Relaxed structures from a DFT study of B on O's site in BaTiO3 (P4mm)

They can include metastable forms and reference structures, such as a clean host or a free molecule. Learned potentials proposed many of the starting structures, and made any amorphous part.

A periodic cell (BBa12O35Ti12, charge -3), relaxed in r2SCAN:
60
Lattice="-3.972 -7.944 -4.1134 3.972 -7.944 4.1134 -7.944 3.972 4.1134" pbc="T T T"
Ti -5.932 -5.959 -2.114
O -1.981 -11.932 -2.022
O -3.945 -9.94 -2.042
O -1.987 -7.995 -1.967
O -5.956 -7.926 -2.04
O -7.949 -5.963 -2.008
O -1.984 -3.932 -1.961
O -4.034 -5.954 -1.931
Ba -0.028 -11.886 0.007
Ba 0.009 -7.962 0.014
Ba -3.98 -7.949 0.002
Ba -7.918 -3.999 -0.002
Ba -3.983 -3.952 0.023
Ba -0.002 -3.949 0.012
O -1.995 -1.987 0.021
Ba -0.042 -0.033 0.005
O -1.982 -13.89 0.097
O -1.974 -9.926 0.059
O -9.915 -5.952 0.09
O -5.961 -5.952 0.085
O -1.98 -5.969 0.148
O -5.975 -1.987 0.071
O -3.912 -9.927 1.997
Ti -2.032 -9.928 1.995
O -5.953 -7.899 2.027
Ti -5.957 -5.986 1.984
Ti -1.97 -5.96 2.009
Ti -9.949 -5.926 2.021
Ti -9.929 -1.989 2.049
Ti -6.009 -1.981 2.025
O -1.98 -11.905 2.092
Ti 1.969 -9.967 2.062
Ti -5.987 -9.932 2.103
O 0.015 -9.92 2.101
O -1.973 -7.953 2.105
O 1.987 -7.915 2.093
O -7.925 -5.96 2.106
O -3.973 -5.954 2.113
O -0.007 -5.957 2.103
O -5.944 -3.96 2.109
O -1.982 -3.982 2.081
O -7.906 -1.99 2.147
O -3.961 -1.985 2.067
Ti -2.031 -1.995 2.092
O -5.946 -0.013 2.102
O -1.983 -1.982 3.993
B -5.959 -9.936 4.138
Ba 0.007 -7.957 4.119
Ba -3.948 -7.916 4.117
Ba -3.983 -3.984 4.108
Ba 0.005 -3.974 4.1
Ba -3.982 0.008 4.095
O -5.955 -5.961 4.218
O -1.962 -5.963 4.19
O -5.967 -1.983 4.167
Ti -1.976 -5.927 6.096
O -1.98 -4.019 6.13
Ti -5.931 -1.987 6.092
O -4.012 -1.984 6.122
O -3.948 -5.958 6.213

A periodic cell (BBa12O35Ti12, charge -1, atomic moments summing to 1.3 μB), relaxed in r2SCAN:
60
Lattice="-3.972 -7.944 -4.1134 3.972 -7.944 4.1134 -7.944 3.972 4.1134" pbc="T T T"
Ti -5.975 -5.966 -2.147
O -1.964 -11.913 -2.011
O -3.926 -9.932 -2.038
O -1.971 -7.97 -1.96
O -5.946 -7.922 -2.03
O -7.915 -5.955 -2.015
O -3.979 -5.953 -1.963
Ti -2.03 -5.973 -1.994
O -1.973 -3.947 -1.956
Ba -0.039 -11.878 -0.015
Ba -3.996 -7.954 -0.013
Ba 0.006 -7.964 0.007
Ba -7.921 -4.008 -0.017
Ba -3.991 -3.955 0.009
Ba -0.008 -3.952 0.006
Ba -0.054 -0.043 -0.014
O -1.961 -13.888 0.105
O -1.972 -9.928 0.101
O -9.909 -5.938 0.095
O -5.95 -5.948 0.11
O -5.98 -1.987 0.105
O -1.984 -1.985 0.075
O -1.961 -5.966 0.16
Ti 1.941 -9.963 2.022
Ti -6.009 -9.932 1.979
O -3.932 -9.926 2.035
Ti -2.039 -9.934 1.973
O -5.946 -7.923 2.047
Ti -5.993 -5.975 1.973
Ti -2.011 -5.964 2.012
Ti -9.972 -5.946 1.973
Ti -6.022 -1.986 1.986
Ti -2.045 -1.998 2.048
O -1.969 -11.904 2.111
O 0.025 -9.925 2.111
O -1.966 -7.948 2.125
O 2.002 -7.924 2.107
O -7.91 -5.953 2.105
O -3.945 -5.959 2.115
O 0.027 -5.956 2.118
O -5.938 -3.966 2.117
O -1.973 -3.983 2.097
O -7.907 -1.985 2.145
O -3.955 -1.985 2.082
O -5.937 -0.001 2.108
O -1.969 -1.981 4.021
B -5.946 -9.933 4.135
Ba -0.003 -7.957 4.102
Ba -3.955 -7.907 4.107
Ba -3.995 -3.979 4.096
Ba -0.007 -3.969 4.082
Ba -3.988 0.004 4.084
O -5.951 -5.974 4.236
O -1.966 -5.963 4.205
O -5.963 -1.981 4.203
Ti -2.013 -5.943 6.081
Ti -5.98 -1.994 6.069
O -3.972 -1.984 6.144
O -3.931 -5.959 6.214
O -1.97 -3.994 6.15

A periodic cell (BBa12O35Ti12, charge +1), relaxed in r2SCAN:
60
Lattice="-3.972 -7.944 -4.1134 3.972 -7.944 4.1134 -7.944 3.972 4.1134" pbc="T T T"
O -3.279 -5.95 -3.008
Ti -6.171 -5.955 -2.182
O -2.013 -11.847 -2.024
O -3.948 -9.89 -2.013
O -5.857 -7.824 -2.001
O -7.967 -5.932 -2.011
O -1.932 -7.927 -1.903
O -1.952 -3.96 -1.921
Ti -1.753 -6.046 -1.79
Ba -0.136 -11.753 -0.13
Ba -3.988 -7.997 0.045
Ba -7.948 -7.941 0.005
Ba -7.911 -3.964 0.022
O -2.039 -13.871 0.089
Ba 0.061 -8 0.063
O -5.886 -5.951 0.08
O -9.94 -5.91 0.084
O -2.019 -5.937 0.124
Ba 0.02 -3.96 0.069
Ba -3.969 -3.934 0.053
O -5.947 -1.991 0.095
O -2.011 -1.999 0.121
O -2.015 -9.91 0.182
Ti -9.966 -5.958 1.929
Ti -2.003 -9.951 2.041
Ti 1.925 -10.046 1.993
Ti -5.976 -9.936 1.993
Ti -5.943 -5.958 1.957
Ti -5.919 -1.983 2.049
O -1.887 -11.97 2.127
O -5.981 -11.911 2.12
O -3.977 -9.968 2.124
O 0 -9.944 2.119
O -5.954 -7.958 2.114
O -1.989 -7.942 2.142
O 1.953 -7.91 2.1
O -3.967 -5.972 2.123
Ti -1.976 -6.009 2.115
O -7.919 -5.922 2.054
O -0.061 -5.942 2.101
O -5.915 -3.974 2.122
O -1.994 -3.941 2.132
O -7.829 -1.987 2.149
Ti -2.008 -2.036 2.054
O -3.944 -1.938 2.098
O -5.941 0.034 2.12
Ba 3.812 -8.098 4.024
Ba -3.971 -7.971 4.129
Ba -0.014 -7.986 4.099
Ba -4.004 -3.981 4.112
Ba -0.029 -3.939 4.083
O -2.025 -1.97 4.12
O -5.969 -5.997 4.243
O -1.991 -5.946 4.201
O -5.961 -1.971 4.182
B -6.265 -9.914 4.319
Ti -2.083 -5.961 6.103
Ti -5.928 -2.036 6.086
O -3.964 -5.976 6.193
O -4.051 -1.972 6.15

A periodic cell (BBa12O35Ti12, charge +3), relaxed in r2SCAN:
60
Lattice="-3.972 -7.944 -4.1134 3.972 -7.944 4.1134 -7.944 3.972 4.1134" pbc="T T T"
O -3.729 -5.942 -2.596
Ti -6.093 -5.956 -2.264
O -5.922 -7.899 -2.063
O -3.959 -9.951 -2.026
O -1.917 -7.933 -1.982
O -1.949 -3.936 -1.99
Ba -0.157 -11.606 -0.059
Ba -4.001 -7.952 -0.087
Ba -3.997 -3.984 -0.078
O -5.915 -5.946 0.031
Ba -7.948 -4.007 -0.047
Ba -0.152 -0.294 -0.044
O -2.061 -9.857 0.145
O -2.071 -5.956 0.094
O -9.942 -5.947 0.074
O -2.049 -2.052 0.105
O -5.979 -1.989 0.088
Ti -5.814 -9.956 1.87
Ti -9.978 -5.988 1.904
Ti -6.015 -5.997 1.881
Ti -5.903 -2.029 1.922
Ti -2.049 -2.049 1.949
O -3.96 -13.888 2.039
Ti -1.973 -9.895 1.982
O -5.967 -7.935 2.032
Ti -2.127 -5.979 2.025
O -0.041 -5.958 2.045
Ti 1.759 -5.994 2.034
O -7.921 -5.915 2.025
O -1.959 -11.925 2.066
O -4.002 -9.933 2.137
O -0.02 -9.894 2.096
O -9.876 -7.919 2.099
O -2.02 -7.931 2.116
O 2.037 -7.877 2.121
O -3.983 -5.958 2.095
O -2.006 -3.974 2.105
O -5.94 -3.946 2.075
O -7.877 -1.98 2.133
O -3.968 -1.975 2.077
O -5.949 0.026 2.069
Ti -9.706 -2.094 2.262
O -7.213 -9.911 3.259
Ba -4.004 0.033 4.023
Ba -4.026 -7.956 4.106
Ba -0.038 -7.974 4.08
O 1.913 -5.927 4.112
Ba -7.883 -4.002 4.124
Ba -4.043 -4.003 4.072
Ba -0.035 -3.959 4.053
Ba -7.914 -0.012 4.107
O -5.976 -5.961 4.22
O -2.011 -5.968 4.154
O -2.082 -1.979 4.185
O -5.859 -1.965 4.312
B -6.797 -9.915 4.56
Ti -2.059 -5.987 6.017
Ti -5.978 -6.059 6.058
O -3.966 -5.981 6.16
O -1.999 -3.954 6.153

A periodic cell (BBa12O35Ti12, charge -2, atomic moments summing to 0.6 μB), relaxed in r2SCAN:
60
Lattice="-3.972 -7.944 -4.1134 3.972 -7.944 4.1134 -7.944 3.972 4.1134" pbc="T T T"
Ti -5.959 -5.958 -2.124
O -1.97 -11.926 -2.007
O -3.946 -9.941 -2.036
O -5.944 -7.919 -2.03
O -7.927 -5.966 -2.011
O -3.986 -5.955 -1.961
Ti -2.01 -5.967 -2.024
O -1.979 -8.004 -1.935
O -1.98 -3.925 -1.936
Ba -0.025 -11.887 0.005
Ba -3.986 -7.951 0.008
Ba 0.011 -7.962 0.022
Ba -7.931 -4.006 -0.011
Ba -3.981 -3.959 0.026
Ba 0.001 -3.955 0.018
O -1.988 -1.976 0.038
Ba -0.037 -0.028 0.005
O -1.972 -13.888 0.107
O -1.982 -9.935 0.098
O -9.917 -5.945 0.098
O -5.953 -5.937 0.088
O -5.98 -1.99 0.092
O -1.965 -5.971 0.158
O -3.948 -9.929 2.047
Ti -2.02 -9.925 1.991
O -5.952 -7.894 2.016
Ti -5.968 -5.988 1.984
Ti -1.983 -5.961 2.022
Ti -9.954 -5.93 2.004
Ti -6.011 -1.982 1.986
O -1.974 -11.904 2.11
Ti 1.96 -9.969 2.073
Ti -5.978 -9.93 2.065
O 0.003 -9.92 2.112
O -1.977 -7.959 2.117
O 1.997 -7.913 2.108
O -7.921 -5.956 2.109
O 0.009 -5.957 2.123
O -3.959 -5.95 2.117
O -5.95 -3.953 2.114
O -1.977 -3.98 2.088
O -7.922 -1.988 2.138
O -3.964 -1.983 2.074
Ti -2.03 -1.998 2.092
O -5.948 -0.016 2.107
O -1.985 -1.98 4.01
B -5.952 -9.939 4.145
Ba 0.003 -7.951 4.118
Ba -3.963 -7.91 4.113
Ba -3.991 -3.98 4.106
Ba 0.004 -3.97 4.104
Ba -3.986 0.007 4.093
O -5.958 -5.966 4.229
O -1.967 -5.973 4.186
O -5.963 -1.982 4.205
Ti -1.995 -5.925 6.086
O -1.976 -4.028 6.114
Ti -5.95 -1.988 6.093
O -3.94 -5.96 6.214
O -3.982 -1.985 6.157

A periodic cell (BBa12O35Ti12, atomic moments summing to 0.6 μB), relaxed in r2SCAN:
60
Lattice="-3.972 -7.944 -4.1134 3.972 -7.944 4.1134 -7.944 3.972 4.1134" pbc="T T T"
Ti -5.983 -5.971 -2.156
O -1.968 -11.897 -2.024
O -3.916 -9.917 -2.04
O -5.946 -7.931 -2.026
O -7.912 -5.943 -2.008
O -1.973 -3.994 -2.036
O -3.981 -5.952 -1.937
Ti -2.057 -5.968 -1.927
Ba -0.067 -11.887 -0.015
Ba -4.002 -7.961 -0.002
Ba -0.012 -7.956 0.002
Ba -7.896 -4.006 -0.02
Ba -3.999 -3.95 0.018
Ba -0.023 -3.958 -0.001
O -1.957 -13.891 0.106
O -1.962 -9.911 0.092
O -5.952 -5.967 0.135
O -1.961 -5.962 0.142
O -9.91 -5.948 0.087
O -5.974 -1.986 0.113
O -1.977 -2 0.081
Ti -6.029 -9.936 1.926
O -3.916 -9.923 2.025
Ti -2.052 -9.937 1.965
Ti -9.976 -5.968 1.953
Ti -5.997 -5.965 1.991
Ti -2.016 -5.965 2.019
Ti -6.029 -1.987 1.988
Ti -2.054 -2 2.02
O -5.949 -11.899 2.12
O -1.96 -11.903 2.112
O 0.046 -9.934 2.103
O -5.951 -7.964 2.125
O -1.949 -7.937 2.13
O 2 -7.938 2.093
O -7.911 -5.951 2.107
O -3.935 -5.97 2.122
O 0.034 -5.954 2.115
O -5.936 -3.98 2.122
O -1.965 -3.983 2.1
O -9.916 -3.935 2.069
O -3.948 -1.988 2.09
O -5.933 0.013 2.112
O -7.891 -1.984 2.164
B -5.941 -9.934 4.137
Ba -0.002 -7.955 4.106
Ba 3.896 -7.982 4.099
Ba -3.931 -7.915 4.108
Ba -3.985 -3.978 4.086
Ba -0.004 -3.971 4.089
O -1.961 -1.987 4.051
Ba -3.978 0.004 4.07
O -5.949 -5.965 4.223
O -1.968 -5.943 4.218
O -5.961 -1.981 4.204
Ti -6.011 -5.972 6.1
Ti -2.014 -5.959 6.099
Ti -5.99 -1.998 6.057
O -3.978 -1.982 6.129
O -3.928 -5.959 6.213

A periodic cell (BBa12O35Ti12, atomic moments summing to 2.1 μB), relaxed in r2SCAN:
60
Lattice="-3.972 -7.944 -4.1134 3.972 -7.944 4.1134 -7.944 3.972 4.1134" pbc="T T T"
Ti -5.983 -5.976 -2.152
O -1.96 -11.908 -2.014
O -3.934 -9.929 -2.023
O -1.965 -7.96 -1.958
O -5.942 -7.935 -2.011
O -7.914 -5.956 -2.017
O -3.971 -5.954 -1.955
O -1.967 -3.944 -1.953
Ti -2.028 -5.968 -1.941
Ba -0.061 -11.884 -0.016
O -5.947 -9.931 0.006
Ba -3.996 -7.957 -0.005
Ba 0 -7.963 0.01
Ba -7.911 -4.015 -0.024
Ba -4.015 -3.957 0.009
Ba 0.001 -3.951 0.004
O -1.964 -13.898 0.106
O -1.977 -9.923 0.11
O -5.951 -5.963 0.119
O -1.974 -5.958 0.102
O -9.916 -5.937 0.096
O -5.971 -1.981 0.111
O -1.986 -1.988 0.108
Ti -6.01 -9.937 1.879
O -7.917 -9.928 2.046
Ti -2.045 -9.942 1.967
Ti -6.006 -5.977 1.972
Ti -2.025 -5.966 2.003
Ti -9.984 -5.947 1.964
Ti -6.018 -1.99 1.976
Ti -2.047 -2.001 1.983
O -5.934 -11.914 2.06
O -1.966 -11.903 2.115
O -3.94 -9.924 2.062
O 0.035 -9.925 2.11
O -5.939 -7.945 2.075
O -1.961 -7.933 2.115
O 2.008 -7.928 2.104
O -7.906 -5.958 2.107
O -3.928 -5.956 2.107
O 0.03 -5.952 2.101
O -5.943 -3.972 2.119
O -1.967 -3.978 2.101
O -7.907 -1.982 2.149
O -3.943 -1.986 2.097
O -5.938 0.008 2.105
Ba -0.006 -7.95 4.095
Ba 3.913 -7.984 4.093
Ba -3.943 -7.907 4.099
Ba -4.002 -3.981 4.083
Ba 0.012 -3.976 4.083
Ba -3.995 0.01 4.075
B -5.95 -9.929 4.167
O -5.95 -5.974 4.231
O -1.965 -5.951 4.192
O -5.954 -1.98 4.21
Ti -6.009 -5.988 6.102
Ti -2.016 -5.95 6.069
Ti -5.995 -1.996 6.067
O -3.924 -5.952 6.208

A periodic cell (BBa12O35Ti12, charge +2, atomic moments summing to 0.7 μB), relaxed in r2SCAN:
60
Lattice="-3.972 -7.944 -4.1134 3.972 -7.944 4.1134 -7.944 3.972 4.1134" pbc="T T T"
O -3.278 -5.938 -2.996
Ti -6.18 -5.961 -2.172
O -2.011 -11.836 -2.021
O -3.959 -9.887 -2.009
O -5.87 -7.829 -1.997
O -7.974 -5.935 -2.017
O -1.936 -7.903 -1.91
O -1.949 -3.975 -1.915
Ti -1.733 -6.03 -1.726
Ba -0.154 -11.735 -0.131
O -5.981 -9.915 0.041
Ba -3.99 -7.988 0.04
Ba -7.927 -3.973 0.01
Ba -3.973 -3.943 0.049
O -2.026 -13.87 0.101
Ba 0.065 -8.006 0.072
O -2.033 -5.954 0.123
O -9.947 -5.907 0.082
O -5.895 -5.944 0.071
Ba 0.037 -3.959 0.074
O -5.959 -1.987 0.136
O -2.018 -2.004 0.144
O -2.023 -9.899 0.179
Ti -5.987 -9.934 1.933
Ti -9.963 -5.952 1.927
Ti -5.949 -5.951 1.943
Ti -2.025 -9.965 2.016
Ti -5.894 -1.982 2.006
Ti -1.992 -2.045 2.025
O -1.904 -11.951 2.133
O -5.987 -11.91 2.111
O -3.984 -9.96 2.131
O 0 -9.948 2.127
O -5.964 -7.962 2.108
O 1.956 -7.917 2.109
O -3.977 -5.968 2.122
Ti -1.976 -6.019 2.142
O -7.925 -5.916 2.053
O -0.059 -5.945 2.112
O -5.926 -3.968 2.124
O -1.996 -3.94 2.134
O -3.959 -1.947 2.119
O -5.948 0.03 2.121
O -1.99 -7.935 2.152
O -7.855 -1.984 2.183
Ba 3.803 -8.112 4.025
Ba -3.981 -7.958 4.116
Ba -0.011 -7.979 4.098
Ba -4.009 -3.987 4.109
Ba -0.028 -3.951 4.082
Ba -3.984 0.006 4.113
O -2.005 -5.955 4.189
O -5.961 -1.974 4.233
B -6.309 -9.915 4.329
O -5.973 -6.003 4.251
Ti -6.031 -6.078 6.093
Ti -2.094 -5.962 6.101
Ti -5.934 -2.042 6.092
O -3.968 -5.981 6.197
O -4.02 -1.974 6.196

A periodic cell (BBa12O35Ti12, charge +5), relaxed in r2SCAN:
60
Lattice="-3.972 -7.944 -4.1134 3.972 -7.944 4.1134 -7.944 3.972 4.1134" pbc="T T T"
O -3.917 -9.99 -1.983
O -5.866 -7.862 -2.01
O -7.888 -5.953 -2.04
Ti -6.087 -6.019 -1.944
Ti -1.908 -5.998 -1.876
O -2.053 -5.959 -0.054
B -0.475 -13.883 0.007
Ba -3.911 -11.929 -0.008
Ba -3.943 -8.01 0.004
O -5.87 -5.945 -0.004
Ba -7.931 -3.994 0.009
Ba -3.941 -3.948 -0.015
O -1.846 -13.873 0.073
O -6.004 -9.941 0.114
O -9.867 -6.035 0.087
O -5.937 -1.96 0.084
O -1.97 -2.047 0.123
O -2.001 -9.866 0.168
O 0.214 -13.874 1.203
Ti -5.877 -9.99 1.895
Ti -5.868 -2.042 1.917
Ti -1.929 -9.973 2.025
Ti -9.935 -6.043 1.951
Ti -5.954 -5.982 1.951
Ti 1.878 -6.015 1.954
O -7.857 -5.867 2.029
O -9.95 -3.903 2.018
Ti -1.979 -2.104 1.972
O -8.016 -1.964 2
O -5.97 -11.861 2.148
O -1.918 -11.88 2.109
O 0.027 -9.849 2.122
O -9.829 -7.92 2.13
O -5.968 -7.903 2.118
O -1.976 -7.873 2.116
O -3.929 -5.934 2.079
O 0.051 -5.949 2.083
O -1.954 -3.962 2.111
O -5.923 -3.922 2.066
O -3.946 -1.971 2.086
O -5.919 0.028 2.08
O -4.047 -9.918 2.184
Ti -2.055 -6.026 2.161
O -7.849 -9.912 2.848
Ba 0.063 -7.97 4.102
Ba -3.972 -7.947 4.108
Ba -7.882 -7.477 4.088
Ba -3.981 -3.996 4.093
Ba -7.925 -3.945 4.097
Ba -7.926 -0.071 4.1
Ba -3.978 -0.022 4.107
Ba -7.878 3.534 4.116
O -1.959 -5.96 4.154
O -5.893 -5.875 4.209
O -5.873 -1.981 4.254
O -5.983 -7.921 6.138
Ti -2.022 -6.061 6.071
Ti -5.938 -5.978 6.072
O -3.914 -6.021 6.165
O -5.867 -3.942 6.247

A periodic cell (BBa12O35Ti12, charge +4, atomic moments summing to 0.9 μB), relaxed in r2SCAN:
60
Lattice="-3.972 -7.944 -4.1134 3.972 -7.944 4.1134 -7.944 3.972 4.1134" pbc="T T T"
Ti -6.12 -5.992 -2.276
O -3.938 -5.92 -2.338
O -3.965 -9.902 -2.072
O -5.971 -7.848 -2.112
Ti -1.63 -6.001 -1.622
Ba -0.166 -11.665 -0.158
Ba -4.008 -7.944 -0.121
Ba -7.974 -3.987 -0.075
Ba -4 -4.01 -0.085
O -9.946 -5.912 0.026
O -5.962 -5.935 -0.002
O -2.04 -9.841 0.095
O -2.031 -2.063 0.056
O -5.978 -2.004 0.067
O -2.039 -5.97 0.173
Ti -5.8 -9.957 1.824
Ti -6.024 -6.013 1.842
Ti -1.954 -9.972 1.933
Ti -9.972 -5.93 1.876
Ti -5.869 -2.079 1.899
Ti -2.035 -2.1 1.923
O -2 -11.873 2.024
O -6.075 -7.952 1.992
Ti 1.721 -5.99 2.012
O -7.951 -5.886 2.011
O -5.955 0.065 2.042
O -4.016 -9.918 2.075
O -0.01 -9.944 2.057
O -9.905 -7.896 2.052
O -2.019 -7.927 2.123
O 2.009 -7.914 2.084
Ti -2.141 -6.064 2.12
O -4.021 -5.998 2.082
O -0.061 -5.957 2.058
O -5.938 -3.961 2.053
O -2.013 -3.95 2.092
O -9.888 -3.873 2.055
O -3.968 -1.97 2.05
O -9.901 -0.088 2.072
O -7.808 -1.973 2.155
O -6.581 -9.887 3.751
Ba 3.816 -8.166 4.004
Ba -0.035 -3.954 4.024
Ba -4.015 0.032 3.986
Ba -4.046 -7.994 4.087
Ba -0.035 -8.008 4.059
O -2.04 -5.967 4.125
O 2 -5.92 4.054
Ba -7.858 -4.051 4.133
Ba -4.044 -4.013 4.051
O -2.059 -1.955 4.127
Ba -7.878 0.035 4.14
O -5.982 -6.005 4.215
O -5.849 -1.972 4.309
B -6.93 -9.88 5.008
Ti -5.978 -6.062 6.042
Ti -2.071 -6.025 6.019
O -0.024 -5.895 6.091
O -2.11 -3.878 6.117
O -3.992 -6.003 6.153

A periodic cell (BBa12O35Ti12, charge -3), relaxed in r2SCAN:
60
Lattice="-3.972 -7.944 -4.1134 3.972 -7.944 4.1134 -7.944 3.972 4.1134" pbc="T T T"
Ti -5.935 -5.945 -2.141
O -5.953 -7.939 -1.986
B -1.968 -7.944 -1.975
O -7.935 -5.956 -2.014
O -4.023 -5.888 -2.023
O -1.979 -3.861 -1.965
Ba -3.98 -7.946 -0.007
Ba -7.948 -3.973 -0.033
Ba -3.974 -3.961 -0.004
O -1.993 -13.917 0.105
O -1.989 -10.004 0.124
O -5.957 -9.934 0.117
O -5.947 -5.955 0.094
O -1.994 -5.88 0.136
O -5.943 -1.988 0.09
O -2.001 -1.974 0.111
Ti -5.957 -9.919 2.026
Ti -1.996 -9.945 1.959
Ti -9.94 -5.954 1.964
Ti -5.989 -5.968 1.968
Ti -2.001 -5.953 1.977
Ti -9.934 -1.988 1.969
Ti -5.98 -1.981 1.966
Ti -1.975 -1.993 1.982
O -5.943 -11.91 2.111
O -1.987 -11.911 2.113
O -7.944 -9.949 2.086
O -3.961 -9.929 2.101
O -0.007 -9.911 2.096
O -5.943 -7.946 2.095
O -1.996 -7.944 2.102
O 1.984 -7.943 2.123
O -7.888 -6.038 2.079
O -3.967 -5.959 2.114
O -0.014 -5.973 2.103
O 1.986 -4.08 2.146
O -5.961 -3.974 2.102
O -2.01 -3.973 2.135
O -0.061 -2.063 2.091
O -3.971 -1.989 2.11
O -7.879 -1.903 2.081
O -5.926 0.002 2.08
O -5.957 -9.852 4.104
Ba -7.952 -7.953 4.088
Ba -3.959 -7.93 4.089
Ba -0.002 -7.939 4.104
Ba -7.947 -3.961 4.104
Ba -3.962 -3.972 4.094
Ba -0.016 -3.987 4.107
Ba -7.955 0.004 4.09
Ba -3.961 -0.015 4.079
O -5.961 1.909 4.096
O -1.981 -5.954 4.226
O -5.963 -5.949 4.193
O -5.959 -1.989 4.192
Ti -5.967 -5.959 6.08
Ti -1.979 -5.969 6.146
Ti -5.962 -1.984 6.078
O -3.965 -5.944 6.197
Ba -3.977 -3.978 8.201

A periodic cell (BBa12O35Ti12, charge -1, atomic moments summing to 1.3 μB), relaxed in r2SCAN:
60
Lattice="-3.972 -7.944 -4.1134 3.972 -7.944 4.1134 -7.944 3.972 4.1134" pbc="T T T"
Ti -5.958 -5.96 -2.148
O -5.936 -7.943 -1.986
B -1.964 -7.945 -1.957
O -7.928 -5.961 -2.01
O -3.985 -5.905 -2.024
O -1.97 -12.024 -1.945
O -1.97 -3.863 -1.944
Ba -7.934 -3.973 -0.05
Ba -4.005 -7.944 0.011
Ba -3.984 -3.956 -0.011
O -1.987 -13.924 0.117
O -1.989 -9.976 0.124
O -5.951 -9.936 0.117
O -5.95 -5.955 0.106
O -1.989 -5.906 0.127
O -5.952 -1.982 0.105
O -1.99 -1.964 0.118
Ti -9.958 -6.062 1.927
Ti -9.952 -1.881 1.929
Ti -5.97 -9.934 1.983
Ti -2.001 -9.937 1.956
Ti -5.992 -5.963 1.963
Ti -2.004 -5.954 1.96
Ti -5.987 -1.989 1.961
Ti -1.99 -1.993 1.966
O -5.937 -11.911 2.123
O -1.983 -11.915 2.116
O -7.931 -9.95 2.093
O -3.96 -9.929 2.104
O 0.002 -9.911 2.099
O -5.944 -7.947 2.101
O -1.992 -7.942 2.098
O 1.992 -7.944 2.125
O -7.912 -6.014 2.083
O -3.965 -5.954 2.107
O 0.001 -5.975 2.101
O -5.968 -3.968 2.104
O -1.992 -3.971 2.122
O -3.963 -1.985 2.105
O -0.016 -2.043 2.088
O -7.91 -1.927 2.084
O -5.938 0.01 2.097
Ba -7.954 -7.94 4.082
Ba -3.965 -7.924 4.075
Ba -0.011 -7.943 4.096
Ba -7.923 -3.969 4.123
Ba -3.971 -3.972 4.084
Ba -0.015 -3.99 4.101
Ba -7.955 -0.003 4.083
Ba -3.965 -0.021 4.074
O -5.957 -9.875 4.168
O -1.981 -5.952 4.229
O -5.959 -5.945 4.207
O -5.957 -1.992 4.206
O -5.958 1.933 4.165
Ti -1.997 -5.972 6.096
Ti -5.974 -5.938 6.072
Ti -5.972 -2.005 6.072
O -3.957 -5.939 6.206
Ba -3.989 -3.972 8.182

A periodic cell (BBa12O35Ti12, charge +1), relaxed in r2SCAN:
60
Lattice="-3.972 -7.944 -4.1134 3.972 -7.944 4.1134 -7.944 3.972 4.1134" pbc="T T T"
Ti -6.157 -6.001 -2.096
O -2.029 -11.948 -1.972
O -5.992 -7.919 -1.96
B -2.395 -7.695 -1.952
O -3.379 -6.776 -1.995
O -7.96 -5.913 -1.999
O -2.07 -3.874 -1.972
Ba -7.905 -3.958 -0.025
Ba -3.95 -3.962 -0.003
O -5.988 -9.948 0.149
O -1.986 -9.928 0.094
O -5.931 -5.955 0.07
O -1.925 -5.91 0.101
O -5.911 -1.967 0.088
O -2.006 -1.96 0.112
O -1.94 -13.924 0.178
Ba -4.103 -8.044 0.198
O -9.957 -5.882 0.154
Ti -1.959 -5.93 1.924
Ti -5.862 -1.966 1.936
Ti -9.646 -1.743 1.862
Ti -6.015 -9.977 2.006
Ti -1.983 -9.929 1.956
Ti -9.927 -6.004 2
Ti -5.949 -5.94 1.971
Ti -1.944 -1.982 1.967
O -1.855 -11.99 2.118
O -5.976 -11.906 2.134
O -3.929 -9.988 2.112
O -7.949 -9.928 2.124
O -0.001 -9.894 2.071
O -5.986 -7.916 2.119
O -1.988 -7.948 2.085
O 1.963 -7.932 2.077
O 0.002 -5.964 2.118
O -7.973 -5.911 2.101
O -3.992 -5.948 2.08
O -5.957 -3.96 2.084
O -2.005 -3.987 2.106
O -3.975 -1.984 2.118
O -0.082 -2.037 2.12
O -7.815 -1.888 2.085
O -5.907 0.052 2.12
Ba -3.916 -7.882 4.009
Ba -7.968 -7.926 4.059
Ba -0.009 -7.94 4.063
Ba -3.979 -3.962 4.06
Ba -0.023 -3.972 4.096
Ba -7.929 -3.938 4.067
Ba -3.987 -0.003 4.132
Ba -7.92 0.053 4.122
O -5.878 -9.862 4.152
O -5.968 -5.938 4.18
O -1.984 -5.937 4.236
O -5.952 -1.964 4.226
Ti -6.025 -5.911 6.029
Ti -2.074 -5.968 6.066
Ti -5.99 -1.977 6.061
O -3.978 -5.974 6.184
Ba -4.081 -4.018 8.069

A periodic cell (BBa12O35Ti12, charge +3), relaxed in r2SCAN:
60
Lattice="-3.972 -7.944 -4.1134 3.972 -7.944 4.1134 -7.944 3.972 4.1134" pbc="T T T"
Ti -6.127 -5.995 -2.131
O -3.712 -9.275 -1.993
B -2.947 -8.103 -1.998
O -6.037 -7.926 -1.957
O -3.525 -6.847 -1.987
O -7.938 -5.919 -2.03
O -2.065 -4.028 -2.026
Ba -7.911 -3.964 -0.059
Ba -3.963 -11.888 0
Ba -0.024 -7.936 -0.013
Ba -3.95 -3.951 0.014
O -5.913 -9.914 0.121
O -1.948 -9.942 0.14
O -9.891 -5.948 0.091
O -5.912 -5.943 0.12
O -1.962 -5.934 0.126
O -5.934 -1.99 0.134
O -1.934 -1.948 0.146
O -1.933 -13.918 0.156
Ba -4.063 -7.934 0.386
Ti -9.756 -6.056 1.905
Ti -9.781 -1.865 1.935
Ti -6.001 -9.952 1.979
Ti -1.977 -9.95 1.967
Ti -5.919 -5.898 1.986
Ti -1.935 -5.909 1.969
Ti -5.95 -1.972 1.954
Ti -2.082 -1.901 1.976
O -1.845 -11.99 2.137
O -5.97 -11.908 2.092
O -3.918 -9.983 2.138
O -7.948 -9.892 2.057
O 0.043 -9.936 2.12
O -1.956 -7.933 2.125
O 0.025 -5.952 2.107
O -7.922 -5.908 2.097
O -3.947 -5.888 2.139
O -5.945 -3.95 2.123
O 1.909 -3.962 2.104
O -1.846 -3.89 2.117
O -7.933 -2.022 2.106
O -3.941 -1.996 2.097
O -5.937 0.001 2.097
O -5.97 -7.927 2.162
Ba -7.953 -7.953 4.07
Ba -3.942 -7.919 4.068
Ba -0.021 -7.931 4.055
Ba -3.953 -3.951 4.061
Ba -7.95 0.043 4.076
Ba -3.953 -0.011 4.098
O -5.939 -9.949 4.225
O -5.973 -5.957 4.195
O -1.965 -5.936 4.213
O -5.969 -1.951 4.2
Ti -2.053 -5.967 6.042
Ti -6.023 -5.906 6.009
Ti -6.004 -1.966 6.016
O -5.987 -3.974 6.133
O -3.973 -6.002 6.167
Ba -4.076 -3.958 7.906
